Relaxed structures: LaSe

The outermost plane of La on both faces of a (110) film of LaSe was replaced by Y, Lu or Pb. The film has 8 atoms in its cell. They relaxed, at the in-plane lattice that an earlier step gave it.

A (110) film of LaSe, about 8 Å thick, relaxed in PBEsol (VASP):
8
Lattice="4.257 0 0 0 6.0204 0 0 0 19.3843" pbc="T T F"
Se 2.129 0 6.421
La 2.129 3.01 6.72
La 0 0 8.591
Se 0 3.01 8.675
Se 2.129 0 10.71
La 2.129 3.01 10.793
La 0 0 12.664
Se 0 3.01 12.963

A (110) film of LaSe, about 8 Å thick, with Y for the outermost La, relaxed in PBEsol (VASP):
8
Lattice="4.257 0 0 0 6.0204 0 0 0 19.5409" pbc="T T F"
Se 2.129 0 6.564
Y 2.129 3.01 6.989
La 0 0 8.694
Se 0 3.01 8.7
Se 2.129 0 10.841
La 2.129 3.01 10.847
Y 0 0 12.552
Se 0 3.01 12.977

A (110) film of LaSe, about 8 Å thick, with Lu for the outermost La, relaxed in PBEsol (VASP):
8
Lattice="4.257 0 0 0 6.0204 0 0 0 19.5409" pbc="T T F"
Se 2.129 0 6.599
Lu 2.129 3.01 7.025
La 0 0 8.714
Se 0 3.01 8.652
La 2.129 3.01 10.827
Se 2.129 0 10.889
Lu 0 0 12.516
Se 0 3.01 12.942

A (110) film of LaSe, about 8 Å thick, with Pb for the outermost La, relaxed in PBEsol (VASP):
8
Lattice="4.257 0 0 0 6.0204 0 0 0 19.5409" pbc="T T F"
Se 2.129 0 6.396
Pb 2.129 3.01 6.453
La 0 0 8.346
Se 0 3.01 8.993
Se 2.129 0 10.548
La 2.129 3.01 11.194
Pb 0 0 13.088
Se 0 3.01 13.145
